Crystal record: Ca2AuMg (P4/mmm)

Ca2AuMg was modelled from Ca2AuAg (P4/mmm) by replacing Ag by Mg.

How was it computed?
r2SCAN: meta-GGA DFT (our DFT code), gave the structure
HSE06: hybrid DFT (our DFT code), relaxed for itself

Computing times, on virtual CPUs of a shared AMD EPYC server
Method | k-points | One run
r2SCAN (our DFT code) | 8×8×11 | 38 s on 1 CPU
r2SCAN+SOC (our DFT code) | 8×8×11 | 88 s on 2 CPUs
HSE06 (our DFT code) | 7×7×9 | 63 s on 4 CPUs
HISS+SOC (our DFT code) | 7×7×9 | 83 s on 16 CPUs
One run is the wall time to compute the 4-atom cell from scratch, at fixed geometry with those k-points, plus any analysis of its bands, orbitals and charges, which differs between methods.

A machine-learned potential finds that this structure, once disturbed, distorts and gains at least 27 meV per atom. The plasma energy is the unscreened one, from the bands' slopes on the Fermi surface, which was sampled on a fine grid of its own, and not on the k-mesh. It is not the plasmon's energy, which is shifted by transitions between bands. Among metals that have been measured, Drude fits to optical data mostly come within 10% of such values for simple and noble metals. They are up to about 40% lower for transition metals and their compounds, and lower still for strongly correlated ones. The mean over directions is a root mean square. Spin-orbit coupling can matter with Au: in tests on metals with 5d elements, it lowered the plasma energy by 5% typically and 17% at most. The product ρλ of resistivity and mean free path follows from the Fermi surface alone, which was sampled on a fine grid of its own, and not on the k-mesh. It assumes one mean free path λ for all electrons, and gives neither ρ nor λ by itself. The smaller it is, the less resistivity a thin film's or wire's surfaces add. As a guide to real films it is rough: among metals that have been measured, fits to resistivity against thickness match it for some, and are larger for most, at times tenfold. The mean over directions is a harmonic one. Spin-orbit coupling can matter with Au: in tests on W and Pt, it raised ρλ by 10 to 25%. HSE06 tends to make a metal's bands too wide and its moments too large, so a GGA is often nearer to measurement.

Where are the atoms?
The crystal is tetragonal (P4/mmm). Its primitive cell in fractional coordinates:
a, b, c = 5.213, 5.213, 3.863 Å; α, β, γ = 90°, 90°, 90°
Ca 0 0.5 0.5
Ca 0.5 0 0.5
Mg 0 0 0
Au 0.5 0.5 0

What is known of its stability?
At 0 K, PBEsol in our DFT code finds no imaginary vibration at the zone centre, though the machine-learned potential MACE-MPA-0 finds it unstable, with imaginary vibration in a supercell of 64 atoms (down to 27i cm⁻¹).

What does the calculation predict?
Formation energy (eV/atom): r2SCAN gives −0.382, HSE06 gives −0.339
Volume per atom (Å³): r2SCAN gives 26.25, HSE06 gives 26.94
Drude plasma energy (mean over directions), in eV: r2SCAN gives 5.32
Resistivity times mean free path, ρλ (mean over directions), in 10⁻¹⁶ Ω m²: r2SCAN gives 12.0

It has no band gap in r2SCAN. It has none in HSE06 or HISS+SOC either. LDA in the program Quantum ESPRESSO disagrees on the volume per atom, giving 24.04 Å³.